GaBF4 (I-42m)

The starting structure is a calculated one, made by putting other elements into a structure from the Materials Project or the Crystallography Open Database and relaxing it with the learned potential PET-OMat.

HSE06: hybrid DFT (VASP), gave the structure
r2SCAN: meta-GGA DFT (VASP), relaxed for itself
RPA@r2SCAN: random-phase approximation (VASP), at the HSE06 geometry

Computing times, on virtual CPUs of a shared Intel Xeon server
Method | k-points | One run
HSE06 (VASP) | 5×5×5 | not given
r2SCAN (VASP) | 7×7×7 | not given
MS2 (GPAW) | 7×7×7 | 2.1 min on 2 CPUs
DD-RSH-CAM (VASP) | 4×4×4 | not given
RPA@r2SCAN (VASP) | n/a | not given
HSE06+BSE (VASP) | 8×8×8 | not given
One run is the wall time to compute the 6-atom cell from scratch, at fixed geometry with those k-points, plus any analysis of its bands, orbitals and charges, which differs between methods. One run of DD-RSH-CAM (VASP) leaves out the run for its permittivity. Semilocal runs correct the energies, forces and stresses of HSE06 (VASP) for a coarse k-mesh, and a single run's time leaves them out. The time of a method with +BSE in its name includes its semilocal bands and screening, but not the run whose gap it borrows. The RPA's time for a cell covers about twenty starts of its program, on the primitive cell and several k-meshes, which count as one run.

The RPA's numerical error is about 5 meV per atom in a crystal with a clear gap and 15 in one without, or at times three times that, so it doesn't resolve smaller differences.

Band gap (eV): HSE06 gives 6.25, r2SCAN gives 5.22
Formation energy (eV/atom): HSE06 gives −2.594, r2SCAN gives −2.605, RPA@r2SCAN gives −2.580
Volume per atom (Å³): HSE06 gives 16.22, r2SCAN gives 15.11
Harmonic-mean electron mass (m_e): r2SCAN gives 0.862

In HSE06 the gap is indirect; the valence edge is mainly Ga s and F p. The hybrid DD-RSH-CAM in the program VASP disagrees on the band gap, giving 8.51 eV. TASK in the program GPAW has no result, as it didn't converge within the allowed steps. Excitons were added by the Bethe-Salpeter equation (HSE06+BSE, in VASP), on PBEsol bands moved rigidly to the gap of HSE06. In tests, such excitons' binding energies lay up to 35% above those of published calculations. The ions are held still. In a polar crystal their screening weakens the real binding, at times severalfold if it is well under 1 eV. The equation's k-mesh and limited bands can put its refractive index 5% off, or 10% near the absorption edge. HSE06's gap is often 1 to 3 eV too narrow in a wide-gap crystal, and about 1 eV in a thin film, which puts the excitons too low by as much, and an index up to 15% too high. In HSE06+BSE, the lowest direct exciton's binding energy is 1.41 eV, the lowest bright exciton's energy is 4.93 eV and the mean refractive index at 589 nm is 1.68. The binding energy counts from the smallest direct gap, and that exciton is bright.

At 0 K, PBEsol in the program GPAW finds no imaginary vibration at the zone centre, though r2SCAN finds it unstable, with imaginary vibration at the zone centre (down to 45i cm⁻¹).

The crystal is tetragonal (I-42m). Its primitive cell in extended XYZ format, in Å:
6
Lattice="-2.6549 2.6549 3.4522 2.6549 -2.6549 3.4522 2.6549 2.6549 -3.4522" pbc="T T T"
B 0 0 3.452
F 0.808 0.808 2.635
F 0.808 -0.808 4.269
F 1.847 1.847 -0.817
F -0.808 0.808 4.269
Ga 0 0 0